Relaxed structures: Mg3AuN

In Mg3AuN, every Mg atom was replaced by Cu or Sr. Each began in the structure of Mg3AuN, and the atoms and the lattice relaxed within its symmetry.

Mg3AuN (Pm-3m), relaxed in optB88-vdW (VASP):
{"group": "Pm-3m", "cell": {"a": 4.242}, "sites": [["Au", "1a", 0, 0, 0], ["Mg", "3c", 0, 0.5, 0.5], ["N", "1b", 0.5, 0.5, 0.5]]}

Mg3AuN (Pm-3m), relaxed in TM (VASP):
{"group": "Pm-3m", "cell": {"a": 4.217}, "sites": [["Au", "1a", 0, 0, 0], ["Mg", "3c", 0, 0.5, 0.5], ["N", "1b", 0.5, 0.5, 0.5]]}

Mg3AuN (Pm-3m), relaxed in r2SCAN+SOC (our DFT code):
{"group": "Pm-3m", "cell": {"a": 4.221}, "sites": [["Au", "1a", 0, 0, 0], ["Mg", "3c", 0, 0.5, 0.5], ["N", "1b", 0.5, 0.5, 0.5]]}

Mg3AuN (Pm-3m), relaxed in rev-vdW-DF2 (CP2K):
{"group": "Pm-3m", "cell": {"a": 4.281}, "sites": [["Au", "1a", 0, 0, 0], ["Mg", "3c", 0, 0.5, 0.5], ["N", "1b", 0.5, 0.5, 0.5]]}

Cu3AuN (Pm-3m), relaxed in PBEsol (our DFT code):
{"group": "Pm-3m", "cell": {"a": 3.887}, "sites": [["Au", "1a", 0, 0, 0], ["Cu", "3c", 0, 0.5, 0.5], ["N", "1b", 0.5, 0.5, 0.5]]}

Cu3AuN (Pm-3m), relaxed in optB88-vdW (VASP):
{"group": "Pm-3m", "cell": {"a": 3.955}, "sites": [["Au", "1a", 0, 0, 0], ["Cu", "3c", 0, 0.5, 0.5], ["N", "1b", 0.5, 0.5, 0.5]]}

Cu3AuN (Pm-3m), relaxed in TM (VASP):
{"group": "Pm-3m", "cell": {"a": 3.895}, "sites": [["Au", "1a", 0, 0, 0], ["Cu", "3c", 0, 0.5, 0.5], ["N", "1b", 0.5, 0.5, 0.5]]}

Cu3AuN (Pm-3m), relaxed in r2SCAN+SOC (our DFT code):
{"group": "Pm-3m", "cell": {"a": 3.909}, "sites": [["Au", "1a", 0, 0, 0], ["Cu", "3c", 0, 0.5, 0.5], ["N", "1b", 0.5, 0.5, 0.5]]}

Cu3AuN (Pm-3m), relaxed in HSE06 (our DFT code):
{"group": "Pm-3m", "cell": {"a": 3.925}, "sites": [["Au", "1a", 0, 0, 0], ["Cu", "3c", 0, 0.5, 0.5], ["N", "1b", 0.5, 0.5, 0.5]]}

Cu3AuN (Pm-3m), relaxed in rev-vdW-DF2 (CP2K):
{"group": "Pm-3m", "cell": {"a": 3.949}, "sites": [["Au", "1a", 0, 0, 0], ["Cu", "3c", 0, 0.5, 0.5], ["N", "1b", 0.5, 0.5, 0.5]]}

Sr3AuN (Pm-3m), unstable to distortion according to a learned potential, relaxed in PBEsol (our DFT code):
{"group": "Pm-3m", "cell": {"a": 5.109}, "sites": [["Au", "1a", 0, 0, 0], ["N", "1b", 0.5, 0.5, 0.5], ["Sr", "3c", 0, 0.5, 0.5]]}

Sr3AuN (Pm-3m), unstable to distortion according to a learned potential, relaxed in optB88-vdW (VASP):
{"group": "Pm-3m", "cell": {"a": 5.156}, "sites": [["Au", "1a", 0, 0, 0], ["N", "1b", 0.5, 0.5, 0.5], ["Sr", "3c", 0, 0.5, 0.5]]}

Sr3AuN (Pm-3m), unstable to distortion according to a learned potential, relaxed in TM (VASP):
{"group": "Pm-3m", "cell": {"a": 5.154}, "sites": [["Au", "1a", 0, 0, 0], ["N", "1b", 0.5, 0.5, 0.5], ["Sr", "3c", 0, 0.5, 0.5]]}

Sr3AuN (Pm-3m), unstable to distortion according to a learned potential, relaxed in r2SCAN+SOC (our DFT code):
{"group": "Pm-3m", "cell": {"a": 5.15}, "sites": [["Au", "1a", 0, 0, 0], ["N", "1b", 0.5, 0.5, 0.5], ["Sr", "3c", 0, 0.5, 0.5]]}

Sr3AuN (Pm-3m), unstable to distortion according to a learned potential, relaxed in HSE06 (our DFT code):
{"group": "Pm-3m", "cell": {"a": 5.18}, "sites": [["Au", "1a", 0, 0, 0], ["N", "1b", 0.5, 0.5, 0.5], ["Sr", "3c", 0, 0.5, 0.5]]}

Sr3AuN (Pm-3m), unstable to distortion according to a learned potential, relaxed in rev-vdW-DF2 (CP2K):
{"group": "Pm-3m", "cell": {"a": 5.175}, "sites": [["Au", "1a", 0, 0, 0], ["N", "1b", 0.5, 0.5, 0.5], ["Sr", "3c", 0, 0.5, 0.5]]}
